Relaxed structures: NbMoN2

The amount of C in NbMoN2 was varied, by putting it in place of one N atom (next to 2 Mo and 4 Nb) in cells of 32, 16 and 8 atoms. In each cell the atoms and the lattice relaxed.

NbMoN2 (Pmm2), relaxed in LDA (VASP):
{"group": "Pmm2", "cell": {"a": 2.823, "b": 2.877, "c": 4.985}, "sites": [["Mo", "1d", 0.5, 0.5, 0.1683], ["N", "1a", 0, 0, 0.331], ["N", "1b", 0, 0.5, 0.8348], ["Nb", "1c", 0.5, 0, 0.666]]}

NbMoN2 (Pmm2), relaxed in r2SCAN+D3(BJ)-ATM (our DFT code):
{"group": "Pmm2", "cell": {"a": 2.85, "b": 2.901, "c": 5.026}, "sites": [["Mo", "1d", 0.5, 0.5, 0.1687], ["N", "1a", 0, 0, 0.3311], ["N", "1b", 0, 0.5, 0.8344], ["Nb", "1c", 0.5, 0, 0.6658]]}

C substituting for N (next to 2 Mo and 4 Nb) in NbMoN2 (Pmm2), 6.25% C, relaxed in r2SCAN (our DFT code):
{"group": "Fmm2", "cell": {"a": 11.399, "b": 11.658, "c": 10.087}, "sites": [["C", "4a", 0, 0, 0.4553], ["Mo", "8d", 0.1246, 0, 0.2912], ["Mo", "8d", 0.125, 0, 0.7915], ["Mo", "16e", 0.125, 0.2498, 0.2912], ["N", "4a", 0, 0, 0.9574], ["N", "8b", 0.25, 0.25, 0.4568], ["N", "8c", 0, 0.1249, 0.2085], ["N", "8c", 0, 0.1259, 0.7098], ["N", "8c", 0, 0.2495, 0.9579], ["N", "8d", 0.2497, 0, 0.9577], ["N", "16e", 0.2496, 0.125, 0.2099], ["Nb", "16e", 0.1248, 0.1253, 0.5421], ["Nb", "16e", 0.125, 0.125, 0.0419]]}

C substituting for N (next to 2 Mo and 4 Nb) in NbMoN2 (Pmm2), 6.25% C, relaxed in PBE (our DFT code):
{"group": "Fmm2", "cell": {"a": 11.427, "b": 11.694, "c": 10.119}, "sites": [["C", "4a", 0, 0, 0.4552], ["Mo", "8d", 0.1246, 0, 0.2913], ["Mo", "8d", 0.1249, 0, 0.7915], ["Mo", "16e", 0.125, 0.2499, 0.2913], ["N", "4a", 0, 0, 0.9574], ["N", "8b", 0.25, 0.25, 0.4568], ["N", "8c", 0, 0.125, 0.2085], ["N", "8c", 0, 0.1258, 0.7097], ["N", "8c", 0, 0.2496, 0.9578], ["N", "8d", 0.2498, 0, 0.9577], ["N", "16e", 0.2496, 0.125, 0.2098], ["Nb", "16e", 0.1248, 0.1253, 0.5421], ["Nb", "16e", 0.125, 0.125, 0.0419]]}

C substituting for N (next to 2 Mo and 4 Nb) in NbMoN2 (Pmm2), 12.5% C, relaxed in r2SCAN (our DFT code):
{"group": "Fmm2", "cell": {"a": 5.84, "b": 11.38, "c": 10.107}, "sites": [["C", "4a", 0, 0, 0.6698], ["Mo", "8c", 0, 0.1246, 0.833], ["Mo", "8c", 0, 0.125, 0.3335], ["N", "4a", 0, 0, 0.1674], ["N", "8b", 0.25, 0.25, 0.4144], ["N", "8c", 0, 0.2498, 0.6683], ["N", "8d", 0.249, 0, 0.9161], ["Nb", "16e", 0.2498, 0.1248, 0.0831]]}

C substituting for N (next to 2 Mo and 4 Nb) in NbMoN2 (Pmm2), 12.5% C, relaxed in PBE (our DFT code):
{"group": "Fmm2", "cell": {"a": 5.857, "b": 11.409, "c": 10.138}, "sites": [["C", "4a", 0, 0, 0.8302], ["Mo", "8c", 0, 0.1246, 0.6671], ["Mo", "8c", 0, 0.125, 0.1665], ["N", "4a", 0, 0, 0.3326], ["N", "8b", 0.25, 0.25, 0.0855], ["N", "8c", 0, 0.2498, 0.8318], ["N", "8d", 0.2492, 0, 0.5839], ["Nb", "16e", 0.2498, 0.1248, 0.4169]]}

C substituting for N (next to 2 Mo and 4 Nb) in NbMoN2 (Pmm2), 25% C, relaxed in r2SCAN (our DFT code):
8
Lattice="2.8383 2.9352 0 2.8383 -2.9352 0 2.8383 0 -5.0644" pbc="T T T"
Mo 4.256 -1.468 -4.226
Mo 4.259 1.468 -4.226
N 2.838 -0.018 -3.396
N 5.677 0.018 -3.396
Nb 1.419 0 -1.69
Nb 4.257 0 -1.69
N 2.838 -1.468 -0.834
C 2.838 1.468 -0.8

C substituting for N (next to 2 Mo and 4 Nb) in NbMoN2 (Pmm2), 25% C, relaxed in PBE (our DFT code):
8
Lattice="2.8451 2.9427 0 2.8451 -2.9427 0 2.8451 0 -5.0791" pbc="T T T"
Mo 4.267 -1.471 -4.239
Mo 4.268 1.471 -4.239
N 2.845 -0.017 -3.406
N 5.69 0.017 -3.406
Nb 1.423 0 -1.694
Nb 4.268 0 -1.694
N 2.845 -1.471 -0.836
C 2.845 1.471 -0.801

C substituting for N (next to 2 Mo and 4 Nb) in NbMoN2 (Pmm2), 25% C, relaxed in LDA (VASP):
8
Lattice="2.808 2.9034 0 2.808 -2.9034 0 2.808 0 -5.0128" pbc="T T T"
Mo 4.213 -1.452 -4.182
Mo 4.21 1.452 -4.182
N 2.808 -0.018 -3.363
N 5.616 0.018 -3.363
Nb 1.404 0 -1.674
Nb 4.212 0 -1.674
N 2.808 -1.452 -0.824
C 2.808 1.452 -0.789

C substituting for N (next to 2 Mo and 4 Nb) in NbMoN2 (Pmm2), 25% C, relaxed in r2SCAN+D3(BJ)-ATM (our DFT code):
8
Lattice="2.8332 2.9291 0 2.8332 -2.9291 0 2.8332 0 -5.0538" pbc="T T T"
Mo 4.249 -1.465 -4.217
Mo 4.251 1.465 -4.217
N 2.833 -0.018 -3.389
N 5.666 0.018 -3.389
Nb 1.417 0 -1.686
Nb 4.25 0 -1.686
N 2.833 -1.465 -0.832
C 2.833 1.465 -0.798
